Crystal record: Mg3Hg3S4Se2 (P4mm)

Mg3Hg3S4Se2 was built from Mg3Cd3S4Se2 (P4mm; itself made from CdS by substitution) by replacing Cd by Hg.

How was it computed?
Our DFT code relaxed the cell in r2SCAN, with our DFT code's soft PAW datasets, plane waves to 500 eV, Gaussian smearing of 0.1 eV. A copy was also relaxed with PBEsol (our DFT code) and the machine-learned potential PET-OMat-S.

Computing times, on virtual CPUs of a shared AMD EPYC server
Method | k-points | One run
r2SCAN (our DFT code) | 8×8×2 | 95 s on 1 CPU
r2SCAN (VASP) | 8×8×2 | not given
PBEsol (our DFT code) | 8×8×2 | 58 s on 1 CPU
r2SCAN+SOC (our DFT code) | 8×8×2 | 3 min on 2 CPUs
HSE06 (our DFT code) | 4×4×1 | 80 s on 1 CPU
PET-OMat-S | n/a | under 1 s on 1 CPU
One run is the wall time to compute the 12-atom cell from scratch, at fixed geometry with those k-points, plus any analysis of its bands, orbitals and charges, which differs between methods.

A machine-learned potential finds that this structure, once disturbed, distorts and gains at least 35 meV per atom. The formation energy's elemental references include the S8 molecule. The density of states is a broadened average over interpolated bands, and can be 20% or more from the value at the Fermi level itself.

Where are the atoms?
The crystal is tetragonal (P4mm). Its primitive cell in fractional coordinates:
a, b, c = 3.828, 3.828, 16.798 Å; α, β, γ = 90°, 90°, 90°
Mg 0.5 0.5 0.1611
Mg 0 0 0.6661
Mg 0.5 0.5 0.8285
S 0.5 0.5 0.3321
S 0 0 0.5111
S 0.5 0.5 0.6725
S 0.5 0.5 0.9981
Se 0 0 0.1653
Se 0 0 0.828
Hg 0 0 0.997
Hg 0 0 0.3352
Hg 0.5 0.5 0.505

What does the calculation predict?
Method | Formation energy (eV/atom) | Volume per atom (Å³) | Bulk modulus (GPa) | Density of states within 0.4 eV of E_F (states/eV per atom)
r2SCAN | −0.787 | 20.51 | n/a | 0.20
PBEsol | −0.688 | 19.98 | 74 | 0.24
PET-OMat-S | −0.610 | 21.08 | 58 | n/a

It has no band gap in r2SCAN. Local-orbital PBEsol in the program CP2K has no result, as it failed a test of convergence.

What is known of its stability?
At 0 K, PBEsol finds no imaginary vibration at the zone centre, though PET-OMat-S finds it unstable, with imaginary vibration in a supercell of 48 atoms (down to 168i cm⁻¹).